Relaxed structures: NiMn

In NiMn, one Ni atom in 16 was replaced by Co, Cu or Pd. All runs used one cell of 32 atoms, in which the atoms and the lattice relaxed.

Co substituting for Ni in NiMn (Pm-3m), 1 in 16, spin-polarized, relaxed in PBEsol:
{"group": "Fm-3m", "cell": {"a": 11.47}, "sites": [["Co", "4a", 0, 0, 0], ["Mn", "32f", 0.1246, 0.1246, 0.1246], ["Mn", "32f", 0.1253, 0.1253, 0.3747], ["Ni", "4b", 0, 0, 0.5], ["Ni", "8c", 0.25, 0.25, 0.25], ["Ni", "24d", 0, 0.25, 0.25], ["Ni", "24e", 0, 0, 0.25]]}

Co substituting for Ni in NiMn (Pm-3m), 1 in 16, spin-polarized, relaxed in r2SCAN:
{"group": "Fm-3m", "cell": {"a": 11.667}, "sites": [["Co", "4a", 0, 0, 0], ["Mn", "32f", 0.1244, 0.1244, 0.1244], ["Mn", "32f", 0.1252, 0.1252, 0.3748], ["Ni", "4b", 0, 0, 0.5], ["Ni", "8c", 0.25, 0.25, 0.25], ["Ni", "24d", 0, 0.25, 0.25], ["Ni", "24e", 0, 0, 0.2505]]}

Cu substituting for Ni in NiMn (Pm-3m), 1 in 16, spin-polarized, relaxed in PBEsol:
{"group": "Fm-3m", "cell": {"a": 11.485}, "sites": [["Cu", "4a", 0, 0, 0], ["Mn", "32f", 0.125, 0.125, 0.375], ["Mn", "32f", 0.1255, 0.1255, 0.1255], ["Ni", "4b", 0, 0, 0.5], ["Ni", "8c", 0.25, 0.25, 0.25], ["Ni", "24d", 0, 0.25, 0.25], ["Ni", "24e", 0, 0, 0.2507]]}

Cu substituting for Ni in NiMn (Pm-3m), 1 in 16, spin-polarized, relaxed in r2SCAN:
{"group": "Fm-3m", "cell": {"a": 11.686}, "sites": [["Cu", "4a", 0, 0, 0], ["Mn", "32f", 0.1247, 0.1247, 0.3753], ["Mn", "32f", 0.125, 0.125, 0.125], ["Ni", "4b", 0, 0, 0.5], ["Ni", "8c", 0.25, 0.25, 0.25], ["Ni", "24d", 0, 0.25, 0.25], ["Ni", "24e", 0, 0, 0.2511]]}

Pd substituting for Ni in NiMn (Pm-3m), 1 in 16, spin-polarized, relaxed in PBEsol:
{"group": "Fm-3m", "cell": {"a": 11.531}, "sites": [["Mn", "32f", 0.1245, 0.1245, 0.3755], ["Mn", "32f", 0.1279, 0.1279, 0.1279], ["Ni", "4b", 0, 0, 0.5], ["Ni", "8c", 0.25, 0.25, 0.25], ["Ni", "24d", 0, 0.25, 0.25], ["Ni", "24e", 0, 0, 0.2501], ["Pd", "4a", 0, 0, 0]]}

Pd substituting for Ni in NiMn (Pm-3m), 1 in 16, spin-polarized, relaxed in r2SCAN:
{"group": "Fm-3m", "cell": {"a": 11.734}, "sites": [["Mn", "32f", 0.1245, 0.1245, 0.3755], ["Mn", "32f", 0.1276, 0.1276, 0.1276], ["Ni", "4b", 0, 0, 0.5], ["Ni", "8c", 0.25, 0.25, 0.25], ["Ni", "24d", 0, 0.25, 0.25], ["Ni", "24e", 0, 0, 0.2503], ["Pd", "4a", 0, 0, 0]]}
